Crystal record: HfWFe2 (P4/mmm)

HfWFe2 was modelled from HfWRu2 (Pmmm; itself made from TaRu by substitution) by replacing Ru by Fe.

VASP relaxed the cell in PBEsol, with PBE PAW potentials (Fe, Hf_pv, W_sv), a 450 eV cutoff, Gaussian smearing of 0.1 eV. That geometry also served for LAK (VASP). A copy was also relaxed with the machine-learned potential SevenNet-l3i5.

Computing times, on virtual CPUs of a shared server
Method | k-points | One run
PBEsol (VASP) | 13×11×6 | 2.6 min on 2 CPUs
LAK (VASP) | 13×11×6 | 20 min on 6 CPUs
SevenNet-l3i5 | n/a | under 1 s on 1 CPU
One run is the wall time to compute the 4-atom cell from scratch, at fixed geometry with those k-points, plus any analysis of its bands, orbitals and charges, which differs between methods.

The density of states is a broadened average over interpolated bands, and can be 20% or more from the value at the Fermi level itself. The Fermi velocity is from interpolated bands, which at times puts it 10 to 20% too low. Bulk HfWFe2 was computed with parallel spins. At its relaxed geometry under PBEsol, the lower of two antiparallel starts ends about 45 meV per magnetic atom higher, and no other order was tried.

data_HfWFe2
_symmetry_space_group_name_H-M 'P4/mmm'
_symmetry_Int_Tables_number 123
_cell_length_a 3.004
_cell_length_b 3.004
_cell_length_c 6.206
_cell_angle_alpha 90
_cell_angle_beta 90
_cell_angle_gamma 90
loop_
_atom_site_label
_atom_site_fract_x
_atom_site_fract_y
_atom_site_fract_z
Fe1 0 0 0.2296
Hf1 0.5 0.5 0.5
W1 0.5 0.5 0

At 0 K, SevenNet-l3i5 finds no imaginary vibration in a supercell of 16 atoms.

Property | PBEsol | SevenNet-l3i5 | LAK
Formation energy (eV/atom) | −0.080 | −0.073 | n/a
Spin moment per atom (μB) | 0.47 | n/a | 0.64
Volume per atom (Å³) | 14.00 | 14.62 | n/a
Bulk modulus (GPa) | n/a | 191 | n/a
Density of states at E_F (states/eV per atom) | 0.80 | n/a | 0.75
Mean Fermi velocity (10⁵ m/s) | 3.1 | n/a | 3.1

It has no band gap in PBEsol, and the states at the Fermi level are mainly Fe d and W d.